Relaxed structures: SnCdTe2

Shear strain was applied to SnCdTe2 between [0001] and [11-20]. The strain is the decrease of the right angle between them, in hundredths of a radian. Indices refer to the conventional cell of the ordered crystal (R-3m). On the cubic axes of the simpler crystal in which Cd and Sn aren't told apart, [0001] is of the type <111> and [11-20] is of the type <110>. Only the atoms relaxed in the strained cells.

SnCdTe2 (R-3m), relaxed in PBEsol (VASP):
{"group": "R-3m", "cell": {"a": 4.365, "c": 21.034}, "sites": [["Cd", "3a", 0, 0, 0], ["Sn", "3b", 0, 0, 0.5], ["Te", "6c", 0, 0, 0.2541]]}

SnCdTe2 (R-3m), +1.12% shear strain between [0001] and [11-20], relaxed in PBEsol (VASP):
{"group": "P-1", "cell": {"a": 4.365, "b": 4.365, "c": 7.427, "alpha": 89.7, "beta": 73.23, "gamma": 60.0}, "sites": [["Cd", "1a", 0, 0, 0], ["Sn", "1g", 0, 0.5, 0.5], ["Te", "2i", 0.4934, 0.2525, 0.7623]]}

SnCdTe2 (R-3m), +2.25% shear strain between [0001] and [11-20], relaxed in PBEsol (VASP):
{"group": "P-1", "cell": {"a": 4.365, "b": 4.365, "c": 7.404, "alpha": 89.39, "beta": 73.49, "gamma": 60.0}, "sites": [["Cd", "1a", 0, 0, 0], ["Sn", "1g", 0, 0.5, 0.5], ["Te", "2i", 0.495, 0.2508, 0.7622]]}

SnCdTe2 (R-3m), +3.38% shear strain between [0001] and [11-20], relaxed in PBEsol (VASP):
{"group": "P-1", "cell": {"a": 4.365, "b": 4.365, "c": 7.382, "alpha": 89.08, "beta": 73.76, "gamma": 60.01}, "sites": [["Cd", "1a", 0, 0, 0], ["Sn", "1g", 0, 0.5, 0.5], ["Te", "2i", 0.4967, 0.2491, 0.7621]]}
